Relaxed structures: AgLiTa2O6

Hydrostatic pressure was applied to AgLiTa2O6. The atoms and the lattice relaxed at each pressure.

AgLiTa2O6 (Cmmm), at 2 GPa, relaxed in PBE (VASP):
{"group": "Cmmm", "cell": {"a": 7.749, "b": 7.792, "c": 3.965}, "sites": [["Ag", "2c", 0, 0.5, 0.5], ["Li", "2d", 0, 0, 0.5], ["O", "4f", 0.25, 0.25, 0.5], ["O", "4g", 0.1947, 0.5, 0], ["O", "4i", 0, 0.1857, 0], ["Ta", "4e", 0.25, 0.25, 0]]}

AgLiTa2O6 (Cmmm), at 4 GPa, relaxed in PBE (VASP):
{"group": "Cmmm", "cell": {"a": 7.712, "b": 7.757, "c": 3.955}, "sites": [["Ag", "2c", 0, 0.5, 0.5], ["Li", "2d", 0, 0, 0.5], ["O", "4f", 0.25, 0.25, 0.5], ["O", "4g", 0.1925, 0.5, 0], ["O", "4i", 0, 0.1832, 0], ["Ta", "4e", 0.25, 0.25, 0]]}

AgLiTa2O6 (Cmmm), at 6 GPa, relaxed in PBE (VASP):
{"group": "Cmmm", "cell": {"a": 7.677, "b": 7.724, "c": 3.945}, "sites": [["Ag", "2c", 0, 0.5, 0.5], ["Li", "2d", 0, 0, 0.5], ["O", "4f", 0.25, 0.25, 0.5], ["O", "4g", 0.1905, 0.5, 0], ["O", "4i", 0, 0.1809, 0], ["Ta", "4e", 0.25, 0.25, 0]]}
